Relaxed structures: Cu2BiScSe4

In Cu2BiScSe4, every Cu atom was replaced by Ag or Au. Each began in the structure of Cu2BiScSe4, and the atoms and the lattice relaxed within its symmetry.

Cu2BiScSe4 (Amm2), relaxed in vdW-DF-cx (Quantum ESPRESSO):
{"group": "Amm2", "cell": {"a": 4.104, "b": 9.041, "c": 10.502}, "sites": [["Bi", "2a", 0, 0, 0.9413], ["Cu", "4e", 0.5, 0.2249, 0.2475], ["Sc", "2a", 0, 0, 0.5327], ["Se", "2b", 0.5, 0, 0.12], ["Se", "2b", 0.5, 0, 0.6835], ["Se", "4d", 0, 0.1983, 0.3638]]}

Cu2BiScSe4 (Amm2), relaxed in WC (SIESTA):
{"group": "Amm2", "cell": {"a": 4.148, "b": 9.082, "c": 10.499}, "sites": [["Bi", "2a", 0, 0, 0.9424], ["Cu", "4e", 0.5, 0.229, 0.2473], ["Sc", "2a", 0, 0, 0.5323], ["Se", "2b", 0.5, 0, 0.1214], ["Se", "2b", 0.5, 0, 0.6811], ["Se", "4d", 0, 0.1985, 0.3641]]}

Ag2BiScSe4 (Amm2), relaxed in vdW-DF-cx (Quantum ESPRESSO):
{"group": "Amm2", "cell": {"a": 4.197, "b": 9.577, "c": 10.68}, "sites": [["Ag", "4e", 0.5, 0.2237, 0.2396], ["Bi", "2a", 0, 0, 0.9289], ["Sc", "2a", 0, 0, 0.5356], ["Se", "2b", 0.5, 0, 0.0999], ["Se", "2b", 0.5, 0, 0.6801], ["Se", "4d", 0, 0.2043, 0.3881]]}

Ag2BiScSe4 (Amm2), relaxed in r2SCAN (VASP):
{"group": "Amm2", "cell": {"a": 4.233, "b": 9.627, "c": 10.87}, "sites": [["Ag", "4e", 0.5, 0.2228, 0.2419], ["Bi", "2a", 0, 0, 0.9325], ["Sc", "2a", 0, 0, 0.5331], ["Se", "2b", 0.5, 0, 0.0989], ["Se", "2b", 0.5, 0, 0.675], ["Se", "4d", 0, 0.2053, 0.3883]]}

Ag2BiScSe4 (Amm2), relaxed in WC (SIESTA):
{"group": "Amm2", "cell": {"a": 4.228, "b": 9.592, "c": 10.668}, "sites": [["Ag", "4e", 0.5, 0.2259, 0.2402], ["Bi", "2a", 0, 0, 0.9299], ["Sc", "2a", 0, 0, 0.5352], ["Se", "2b", 0.5, 0, 0.1016], ["Se", "2b", 0.5, 0, 0.6779], ["Se", "4d", 0, 0.2039, 0.3875]]}

Au2BiScSe4 (Amm2), unstable to distortion according to a learned potential, relaxed in vdW-DF-cx (Quantum ESPRESSO):
{"group": "Amm2", "cell": {"a": 4.245, "b": 9.437, "c": 10.612}, "sites": [["Au", "4e", 0.5, 0.2198, 0.2429], ["Bi", "2a", 0, 0, 0.9277], ["Sc", "2a", 0, 0, 0.5395], ["Se", "2b", 0.5, 0, 0.1001], ["Se", "2b", 0.5, 0, 0.6802], ["Se", "4d", 0, 0.2022, 0.3834]]}

Au2BiScSe4 (Amm2), unstable to distortion according to a learned potential, relaxed in WC (SIESTA):
{"group": "Amm2", "cell": {"a": 4.285, "b": 9.493, "c": 10.586}, "sites": [["Au", "4e", 0.5, 0.2245, 0.2432], ["Bi", "2a", 0, 0, 0.9287], ["Sc", "2a", 0, 0, 0.5383], ["Se", "2b", 0.5, 0, 0.1017], ["Se", "2b", 0.5, 0, 0.6763], ["Se", "4d", 0, 0.2029, 0.3843]]}
